Crystal record: Mg4Hg4S7Se (P3m1)

Mg4Hg4S7Se was derived from Mg4Zn4S7Se (P3m1; itself made from ZnS by substitution) by replacing Zn by Hg.

Method
HSE06: hybrid DFT (VASP), gave the structure
r2SCAN: meta-GGA DFT (VASP), relaxed for itself
PET-OMat-S+D3(BJ): machine-learned potential, relaxed for itself

Computing times, on virtual CPUs of a shared AMD EPYC server
Method | k-points | One run
HSE06 (VASP) | 4×4×1 | not given
r2SCAN (VASP) | 7×7×1 | not given
GLLB-SC (GPAW) | 7×7×1 | 2.3 min on 2 CPUs
TASK (VASP) | 7×7×1 | not given
Hartree-Fock (VASP) | 4×4×1 | not given
PET-OMat-S+D3(BJ) | n/a | under 1 s on 1 CPU
One run is the wall time to compute the 16-atom cell from scratch, at fixed geometry with those k-points, plus any analysis of its bands, orbitals and charges, which differs between methods. Semilocal runs correct the energies, forces and stresses of HSE06 (VASP) for a coarse k-mesh, and a single run's time leaves them out.

Spin-orbit coupling is left out of the properties listed below, though the crystal holds Hg. The formation energy's elemental references include the S8 molecule. The HSE06 k-mesh is coarse, which can put its gap about 0.05 eV off.

Structure
The crystal is trigonal (P3m1). Its primitive cell in extended XYZ format, in Å:
16
Lattice="2.065 0 3.5767 -4.13 0 0 0 -26.8503 0" pbc="T T T"
Mg 0 -10.06 2.384
Mg -2.065 -3.425 1.192
Mg 0 -26.795 0
Mg -2.065 -16.697 1.192
S 0 -12.515 2.384
S -2.065 -5.878 1.192
S 0 -9.358 0
S 0 -26.098 2.384
S -2.065 -19.154 1.192
S 0 -22.618 0
S 0 -15.995 0
Hg 0 -6.797 0
Hg 0 -23.536 2.384
Hg 0 -20.059 0
Hg 0 -13.435 0
Se 0 -2.522 0

Properties
Property | HSE06 | r2SCAN | PET-OMat-S+D3(BJ)
Band gap (eV) | 1.47 | 0.88 | n/a
Formation energy (eV/atom) | −0.856 | −0.891 | −0.804
Volume per atom (Å³) | 24.79 | 24.79 | 24.50
Bulk modulus (GPa) | n/a | n/a | 56

In HSE06 the gap is direct; the valence edge is mainly S p and Hg d; the conduction edge is mainly Hg s and S s. Hartree-Fock typically makes a semiconductor's gap 5.9 eV too wide. Hartree-Fock in the program VASP disagrees on the band gap, giving 7.69 eV. PBEsol in the program VASP disagrees on the band gap, giving 0.48 eV.

Stability
At 0 K, PET-OMat-S+D3(BJ) finds no imaginary vibration in a supercell of 64 atoms.